Relaxed structures: CoNiGe2

A uniaxial stress strained CoNiGe2 along [010]. Positive strain is tensile. Indices refer to the conventional cell of the ordered crystal (Pmc21). The atoms and the rest of the lattice relaxed, so that the only stress is the imposed one.

CoNiGe2 (Pmc21), -1% uniaxial strain along [010], relaxed in LDA:
{"group": "Pmc2_1", "cell": {"a": 3.358, "b": 5.736, "c": 5.194}, "sites": [["Co", "2a", 0, 0.0529, 0.5075], ["Ge", "2a", 0, 0.3291, 0.1909], ["Ge", "2b", 0.5, 0.1591, 0.8069], ["Ni", "2b", 0.5, 0.4416, 0.4947]]}

CoNiGe2 (Pmc21), -0.5% uniaxial strain along [010], relaxed in LDA:
{"group": "Pmc2_1", "cell": {"a": 3.348, "b": 5.765, "c": 5.192}, "sites": [["Co", "2a", 0, 0.0525, 0.5072], ["Ge", "2a", 0, 0.3281, 0.1912], ["Ge", "2b", 0.5, 0.1598, 0.8065], ["Ni", "2b", 0.5, 0.4421, 0.4951]]}

CoNiGe2 (Pmc21), +0.5% uniaxial strain along [010], relaxed in LDA:
{"group": "Pmc2_1", "cell": {"a": 3.329, "b": 5.823, "c": 5.187}, "sites": [["Co", "2a", 0, 0.0517, 0.5065], ["Ge", "2a", 0, 0.3262, 0.1918], ["Ge", "2b", 0.5, 0.1612, 0.8057], ["Ni", "2b", 0.5, 0.4431, 0.4959]]}

CoNiGe2 (Pmc21), +1% uniaxial strain along [010], relaxed in LDA:
{"group": "Pmc2_1", "cell": {"a": 3.32, "b": 5.852, "c": 5.186}, "sites": [["Co", "2a", 0, 0.0513, 0.5062], ["Ge", "2a", 0, 0.3254, 0.1922], ["Ge", "2b", 0.5, 0.1619, 0.8054], ["Ni", "2b", 0.5, 0.4436, 0.4963]]}

CoNiGe2 (Pmc21), +1% uniaxial strain along [010], other dimensions held, relaxed in LDA:
{"group": "Pmc2_1", "cell": {"a": 3.338, "b": 5.852, "c": 5.19}, "sites": [["Co", "2a", 0, 0.0509, 0.5061], ["Ge", "2a", 0, 0.3259, 0.1925], ["Ge", "2b", 0.5, 0.1612, 0.805], ["Ni", "2b", 0.5, 0.4438, 0.4963]]}
